Relaxed structures: SnSi3C4

A uniaxial stress strained SnSi3C4 along [111]. Positive strain is tensile. Indices refer to the conventional cell of the ordered crystal (P-43m). The atoms and the rest of the lattice relaxed, so that the only stress is the imposed one.

SnSi3C4 (P-43m), -1% uniaxial strain along [111], relaxed in PBEsol (VASP):
{"group": "R3m", "cell": {"a": 6.405, "c": 7.756}, "sites": [["C", "3a", 0, 0, 0.9815], ["C", "9b", 0.1793, 0.3585, 0.3389], ["Si", "9b", 0.1668, 0.3337, 0.5835], ["Sn", "3a", 0, 0, 0.2515]]}

SnSi3C4 (P-43m), -1% uniaxial strain along [111], relaxed in PBE (GPAW):
{"group": "R3m", "cell": {"a": 6.452, "c": 7.813}, "sites": [["C", "3a", 0, 0, 0.9817], ["C", "9b", 0.1791, 0.3582, 0.3388], ["Si", "9b", 0.1668, 0.3337, 0.5834], ["Sn", "3a", 0, 0, 0.2515]]}

SnSi3C4 (P-43m), -1% uniaxial strain along [111], relaxed in LDA (CP2K):
{"group": "R3m", "cell": {"a": 6.34, "c": 7.678}, "sites": [["C", "3a", 0, 0, 0.9826], ["C", "9b", 0.1784, 0.3568, 0.3386], ["Si", "9b", 0.1668, 0.3337, 0.5835], ["Sn", "3a", 0, 0, 0.2513]]}

SnSi3C4 (P-43m), -0.5% uniaxial strain along [111], relaxed in PBEsol (VASP):
{"group": "R3m", "cell": {"a": 6.401, "c": 7.795}, "sites": [["C", "3a", 0, 0, 0.9815], ["C", "9b", 0.1791, 0.3583, 0.3392], ["Si", "9b", 0.1668, 0.3335, 0.5834], ["Sn", "3a", 0, 0, 0.2508]]}

SnSi3C4 (P-43m), -0.5% uniaxial strain along [111], relaxed in PBE (GPAW):
{"group": "R3m", "cell": {"a": 6.447, "c": 7.852}, "sites": [["C", "3a", 0, 0, 0.9817], ["C", "9b", 0.179, 0.358, 0.3392], ["Si", "9b", 0.1668, 0.3335, 0.5834], ["Sn", "3a", 0, 0, 0.2507]]}

SnSi3C4 (P-43m), -0.5% uniaxial strain along [111], relaxed in LDA (CP2K):
{"group": "R3m", "cell": {"a": 6.336, "c": 7.716}, "sites": [["C", "3a", 0, 0, 0.9827], ["C", "9b", 0.1783, 0.3566, 0.3388], ["Si", "9b", 0.1667, 0.3335, 0.5834], ["Sn", "3a", 0, 0, 0.2506]]}

SnSi3C4 (P-43m), +0.5% uniaxial strain along [111], relaxed in PBEsol (VASP):
{"group": "R3m", "cell": {"a": 6.392, "c": 7.873}, "sites": [["C", "3a", 0, 0, 0.0186], ["C", "9b", 0.0245, 0.5122, 0.9935], ["Si", "9b", 0.1668, 0.3335, 0.0834], ["Sn", "3a", 0, 0, 0.7507]]}

SnSi3C4 (P-43m), +0.5% uniaxial strain along [111], relaxed in PBE (GPAW):
{"group": "R3m", "cell": {"a": 6.439, "c": 7.931}, "sites": [["C", "3a", 0, 0, 0.0184], ["C", "9b", 0.0242, 0.5121, 0.9936], ["Si", "9b", 0.1668, 0.3335, 0.0834], ["Sn", "3a", 0, 0, 0.7507]]}

SnSi3C4 (P-43m), +0.5% uniaxial strain along [111], relaxed in LDA (CP2K):
{"group": "R3m", "cell": {"a": 6.328, "c": 7.794}, "sites": [["C", "3a", 0, 0, 0.0173], ["C", "9b", 0.0229, 0.5115, 0.994], ["Si", "9b", 0.1667, 0.3335, 0.0834], ["Sn", "3a", 0, 0, 0.7506]]}

SnSi3C4 (P-43m), +1% uniaxial strain along [111], relaxed in PBEsol (VASP):
{"group": "R3m", "cell": {"a": 6.388, "c": 7.912}, "sites": [["C", "3a", 0, 0, 0.0186], ["C", "9b", 0.0243, 0.5121, 0.9932], ["Si", "9b", 0.1668, 0.3337, 0.0834], ["Sn", "3a", 0, 0, 0.7514]]}

SnSi3C4 (P-43m), +1% uniaxial strain along [111], relaxed in PBE (GPAW):
{"group": "R3m", "cell": {"a": 6.435, "c": 7.97}, "sites": [["C", "3a", 0, 0, 0.0184], ["C", "9b", 0.024, 0.512, 0.9934], ["Si", "9b", 0.1668, 0.3337, 0.0834], ["Sn", "3a", 0, 0, 0.7514]]}

SnSi3C4 (P-43m), +1% uniaxial strain along [111], relaxed in LDA (CP2K):
{"group": "R3m", "cell": {"a": 6.325, "c": 7.833}, "sites": [["C", "3a", 0, 0, 0.0174], ["C", "9b", 0.0228, 0.5114, 0.9937], ["Si", "9b", 0.1668, 0.3337, 0.0834], ["Sn", "3a", 0, 0, 0.7512]]}

SnSi3C4 (P-43m), +1% uniaxial strain along [111], other dimensions held, relaxed in PBEsol (VASP):
{"group": "R3m", "cell": {"a": 6.396, "c": 7.912}, "sites": [["C", "3a", 0, 0, 0.0186], ["C", "9b", 0.0243, 0.5121, 0.9933], ["Si", "9b", 0.1668, 0.3336, 0.0834], ["Sn", "3a", 0, 0, 0.7513]]}

SnSi3C4 (P-43m), +1% uniaxial strain along [111], other dimensions held, relaxed in PBE (GPAW):
{"group": "R3m", "cell": {"a": 6.443, "c": 7.97}, "sites": [["C", "3a", 0, 0, 0.0184], ["C", "9b", 0.024, 0.512, 0.9934], ["Si", "9b", 0.1668, 0.3336, 0.0834], ["Sn", "3a", 0, 0, 0.7512]]}

SnSi3C4 (P-43m), +1% uniaxial strain along [111], other dimensions held, relaxed in LDA (CP2K):
{"group": "R3m", "cell": {"a": 6.332, "c": 7.833}, "sites": [["C", "3a", 0, 0, 0.0173], ["C", "9b", 0.0228, 0.5114, 0.9938], ["Si", "9b", 0.1668, 0.3336, 0.0834], ["Sn", "3a", 0, 0, 0.7511]]}
